Relaxed structures: NbWCo4

A uniaxial stress strained NbWCo4 along [001]. Positive strain is tensile. The atoms and the rest of the lattice relaxed, so that the only stress is the imposed one.

NbWCo4 (F-43m), -3% uniaxial strain along [001], spin-polarized, relaxed in PBEsol (VASP):
{"group": "I-4m2", "cell": {"a": 4.704, "c": 6.389}, "sites": [["Co", "8i", 0, 0.2498, 0.6243], ["Nb", "2a", 0, 0, 0], ["W", "2c", 0, 0.5, 0.25]]}

NbWCo4 (F-43m), -1.5% uniaxial strain along [001], spin-polarized, relaxed in PBEsol (VASP):
{"group": "I-4m2", "cell": {"a": 4.68, "c": 6.488}, "sites": [["Co", "8i", 0, 0.2496, 0.6245], ["Nb", "2a", 0, 0, 0], ["W", "2c", 0, 0.5, 0.25]]}

NbWCo4 (F-43m), +1.5% uniaxial strain along [001], spin-polarized, relaxed in PBEsol (VASP):
{"group": "I-4m2", "cell": {"a": 4.634, "c": 6.685}, "sites": [["Co", "8i", 0, 0.2492, 0.6249], ["Nb", "2a", 0, 0, 0], ["W", "2c", 0, 0.5, 0.25]]}

NbWCo4 (F-43m), +3% uniaxial strain along [001], spin-polarized, relaxed in PBEsol (VASP):
{"group": "I-4m2", "cell": {"a": 4.612, "c": 6.784}, "sites": [["Co", "8i", 0, 0.249, 0.625], ["Nb", "2a", 0, 0, 0], ["W", "2c", 0, 0.5, 0.25]]}

NbWCo4 (F-43m), +3% uniaxial strain along [001], other dimensions held, spin-polarized, relaxed in PBEsol (VASP):
{"group": "I-4m2", "cell": {"a": 4.657, "c": 6.784}, "sites": [["Co", "8i", 0, 0.249, 0.625], ["Nb", "2a", 0, 0, 0], ["W", "2c", 0, 0.5, 0.25]]}
